Relaxed structures: RuCo3Si4

Shear strain was applied to RuCo3Si4 between [1-100] and [0001]. The strain is the decrease of the right angle between them, in hundredths of a radian. Indices refer to the conventional cell of the ordered crystal (R3). On the cubic axes of the simpler crystal in which Co and Ru aren't told apart, [0001] is of the type <111> and [1-100] is of the type <211>. Only the atoms relaxed in the strained cells.

RuCo3Si4 (R3), +1.8% shear strain between [1-100] and [0001], spin-polarized, relaxed in PBEsol (VASP):
8
Lattice="1.8476 2.6154 -3.1596 -3.625 2.5661 0 1.8476 2.6154 3.1596" pbc="T T T"
Co -0.522 4.259 -2.278
Si 1.648 3.478 -1.608
Si -2.173 3.44 -0.594
Ru 0.026 2.809 -0.004
Si 0.052 5.174 0.002
Co 2.287 4.296 0.652
Co -1.655 4.254 1.632
Si 0.617 3.477 2.199

RuCo3Si4 (R3), +3.6% shear strain between [1-100] and [0001], spin-polarized, relaxed in PBEsol (VASP):
8
Lattice="1.871 2.6318 -3.1596 -3.6016 2.5333 0 1.871 2.6318 3.1596" pbc="T T T"
Co -0.483 4.248 -2.278
Si 1.681 3.492 -1.607
Si -2.146 3.415 -0.594
Ru 0.052 2.81 -0.008
Si 0.105 5.174 0.002
Co 2.321 4.321 0.653
Co -1.617 4.239 1.638
Si 0.648 3.489 2.195

RuCo3Si4 (R3), +5.4% shear strain between [1-100] and [0001], spin-polarized, relaxed in PBEsol (VASP):
8
Lattice="1.8943 2.6482 -3.1596 -3.5782 2.5005 0 1.8943 2.6482 3.1596" pbc="T T T"
Co -0.444 4.238 -2.277
Si 1.714 3.506 -1.606
Si -2.119 3.388 -0.595
Ru 0.079 2.81 -0.012
Si 0.157 5.174 0.002
Co 2.356 4.347 0.653
Co -1.58 4.223 1.643
Si 0.679 3.501 2.191
